Relaxed structures: Sc4IrAl3

One point defect at a time was put into Sc4IrAl3: Sc-on-Al antisite (next to 6 Al and 8 Sc); Al vacancy (next to 4 Al, 2 Ir and 8 Sc); Ir-on-Sc antisite (next to 4 Al, 4 Ir and 6 Sc). The perfect cell has 32 atoms. Its lattice was held, and the atoms relaxed.

A neutral Sc-on-Al antisite (next to 6 Al and 8 Sc) in Sc4IrAl3 (Pmmm), 32-atom cell, relaxed in r2SCAN:
{"group": "Fmmm", "cell": {"a": 9.27, "b": 13.917, "c": 18.286}, "sites": [["Al", "4a", 0, 0, 0], ["Al", "8h", 0, 0.2378, 0.5], ["Al", "16j", 0.25, 0.25, 0.1288], ["Al", "16n", 0.2433, 0, 0.38], ["Ir", "8c", 0, 0.25, 0.25], ["Ir", "8i", 0, 0, 0.2497], ["Sc", "4b", 0, 0, 0.5], ["Sc", "16k", 0.25, 0.1211, 0.25], ["Sc", "16m", 0, 0.1237, 0.1328], ["Sc", "16m", 0, 0.1271, 0.3643], ["Sc", "16o", 0.2399, 0.1298, 0]]}

A neutral Sc-on-Al antisite (next to 6 Al and 8 Sc) in Sc4IrAl3 (Pmmm), 32-atom cell, relaxed in PBEsol:
{"group": "Fmmm", "cell": {"a": 9.201, "b": 13.816, "c": 18.148}, "sites": [["Al", "4a", 0, 0, 0], ["Al", "8h", 0, 0.2384, 0.5], ["Al", "16j", 0.25, 0.25, 0.1289], ["Al", "16n", 0.2447, 0, 0.3798], ["Ir", "8c", 0, 0.25, 0.25], ["Ir", "8i", 0, 0, 0.2489], ["Sc", "4b", 0, 0, 0.5], ["Sc", "16k", 0.25, 0.1212, 0.25], ["Sc", "16m", 0, 0.1243, 0.1326], ["Sc", "16m", 0, 0.1262, 0.3644], ["Sc", "16o", 0.2406, 0.1298, 0]]}

A neutral Sc-on-Al antisite (next to 6 Al and 8 Sc) in Sc4IrAl3 (Pmmm), 32-atom cell, relaxed in r2SCAN+SOC:
{"group": "Fmmm", "cell": {"a": 9.262, "b": 13.936, "c": 18.282}, "sites": [["Al", "4a", 0, 0, 0], ["Al", "8h", 0, 0.2378, 0.5], ["Al", "16j", 0.25, 0.25, 0.1289], ["Al", "16n", 0.2435, 0, 0.38], ["Ir", "8c", 0, 0.25, 0.25], ["Ir", "8i", 0, 0, 0.2496], ["Sc", "4b", 0, 0, 0.5], ["Sc", "16k", 0.25, 0.121, 0.25], ["Sc", "16m", 0, 0.1238, 0.1327], ["Sc", "16m", 0, 0.1269, 0.3644], ["Sc", "16o", 0.2398, 0.1299, 0]]}

A neutral Al vacancy (next to 4 Al, 2 Ir and 8 Sc) in Sc4IrAl3 (Pmmm), 32-atom cell, relaxed in r2SCAN:
{"group": "Fmm2", "cell": {"a": 9.27, "b": 13.917, "c": 18.286}, "sites": [["Al", "4a", 0, 0, 0.5039], ["Al", "4a", 0, 0, 0.7497], ["Al", "4a", 0, 0, 0.9986], ["Al", "8b", 0.25, 0.25, 0.3732], ["Al", "8c", 0, 0.249, 0.0016], ["Al", "8c", 0, 0.2499, 0.2493], ["Al", "8d", 0.2471, 0, 0.8761], ["Ir", "8b", 0.25, 0.25, 0.1261], ["Ir", "8d", 0.2413, 0, 0.6211], ["Sc", "8c", 0, 0.1168, 0.1292], ["Sc", "8c", 0, 0.1206, 0.3723], ["Sc", "8c", 0, 0.1266, 0.8744], ["Sc", "8c", 0, 0.1268, 0.6259], ["Sc", "16e", 0.2409, 0.1192, 0.2419], ["Sc", "16e", 0.2494, 0.1264, 0.508]]}

A neutral Al vacancy (next to 4 Al, 2 Ir and 8 Sc) in Sc4IrAl3 (Pmmm), 32-atom cell, relaxed in PBEsol:
{"group": "Fmm2", "cell": {"a": 9.201, "b": 13.816, "c": 18.148}, "sites": [["Al", "4a", 0, 0, 0.5032], ["Al", "4a", 0, 0, 0.7497], ["Al", "4a", 0, 0, 0.9988], ["Al", "8b", 0.25, 0.25, 0.3732], ["Al", "8c", 0, 0.2489, 0.0017], ["Al", "8c", 0, 0.2493, 0.7491], ["Al", "8d", 0.2472, 0, 0.8764], ["Ir", "8b", 0.25, 0.25, 0.1262], ["Ir", "8d", 0.2412, 0, 0.621], ["Sc", "8c", 0, 0.1166, 0.1294], ["Sc", "8c", 0, 0.1207, 0.3719], ["Sc", "8c", 0, 0.1264, 0.8745], ["Sc", "8c", 0, 0.1265, 0.6258], ["Sc", "16e", 0.2403, 0.119, 0.2421], ["Sc", "16e", 0.2495, 0.1266, 0.5081]]}

A neutral Al vacancy (next to 4 Al, 2 Ir and 8 Sc) in Sc4IrAl3 (Pmmm), 32-atom cell, relaxed in r2SCAN+SOC:
{"group": "Fmm2", "cell": {"a": 9.262, "b": 13.936, "c": 18.282}, "sites": [["Al", "4a", 0, 0, 0.5041], ["Al", "4a", 0, 0, 0.7497], ["Al", "4a", 0, 0, 0.9985], ["Al", "8b", 0.25, 0.25, 0.3732], ["Al", "8c", 0, 0.2489, 0.0017], ["Al", "8c", 0, 0.2498, 0.2492], ["Al", "8d", 0.247, 0, 0.8761], ["Ir", "8b", 0.25, 0.25, 0.1261], ["Ir", "8d", 0.241, 0, 0.621], ["Sc", "8c", 0, 0.1167, 0.1292], ["Sc", "8c", 0, 0.1206, 0.3724], ["Sc", "8c", 0, 0.1267, 0.8744], ["Sc", "8c", 0, 0.1268, 0.626], ["Sc", "16e", 0.2409, 0.1192, 0.242], ["Sc", "16e", 0.2494, 0.1264, 0.508]]}

A neutral Ir-on-Sc antisite (next to 4 Al, 4 Ir and 6 Sc) in Sc4IrAl3 (Pmmm), 32-atom cell, relaxed in r2SCAN:
{"group": "Fmmm", "cell": {"a": 9.27, "b": 13.917, "c": 18.286}, "sites": [["Al", "16k", 0.25, 0.1187, 0.25], ["Al", "16m", 0, 0.1141, 0.1175], ["Al", "16m", 0, 0.1271, 0.3804], ["Ir", "4a", 0, 0, 0], ["Ir", "16o", 0.2369, 0.1344, 0.5], ["Sc", "4b", 0, 0, 0.5], ["Sc", "8c", 0, 0.25, 0.25], ["Sc", "8h", 0, 0.2414, 0], ["Sc", "8i", 0, 0, 0.2541], ["Sc", "16j", 0.25, 0.25, 0.1203], ["Sc", "16n", 0.2481, 0, 0.1084]]}

A neutral Ir-on-Sc antisite (next to 4 Al, 4 Ir and 6 Sc) in Sc4IrAl3 (Pmmm), 32-atom cell, relaxed in PBEsol:
{"group": "Fmmm", "cell": {"a": 9.201, "b": 13.816, "c": 18.148}, "sites": [["Al", "16k", 0.25, 0.119, 0.25], ["Al", "16m", 0, 0.1147, 0.1183], ["Al", "16m", 0, 0.1273, 0.3806], ["Ir", "4a", 0, 0, 0], ["Ir", "16o", 0.2378, 0.1341, 0.5], ["Sc", "4b", 0, 0, 0.5], ["Sc", "8c", 0, 0.25, 0.25], ["Sc", "8h", 0, 0.2407, 0], ["Sc", "8i", 0, 0, 0.2546], ["Sc", "16j", 0.25, 0.25, 0.1202], ["Sc", "16n", 0.2481, 0, 0.1087]]}

A neutral Ir-on-Sc antisite (next to 4 Al, 4 Ir and 6 Sc) in Sc4IrAl3 (Pmmm), 32-atom cell, relaxed in r2SCAN+SOC:
{"group": "Fmmm", "cell": {"a": 9.262, "b": 13.936, "c": 18.282}, "sites": [["Al", "16k", 0.25, 0.1188, 0.25], ["Al", "16m", 0, 0.115, 0.1164], ["Al", "16m", 0, 0.1263, 0.3793], ["Ir", "4a", 0, 0, 0], ["Ir", "16o", 0.2391, 0.1344, 0.5], ["Sc", "4b", 0, 0, 0.5], ["Sc", "8c", 0, 0.25, 0.25], ["Sc", "8h", 0, 0.2439, 0], ["Sc", "8i", 0, 0, 0.2529], ["Sc", "16j", 0.25, 0.25, 0.1204], ["Sc", "16n", 0.2475, 0, 0.1086]]}
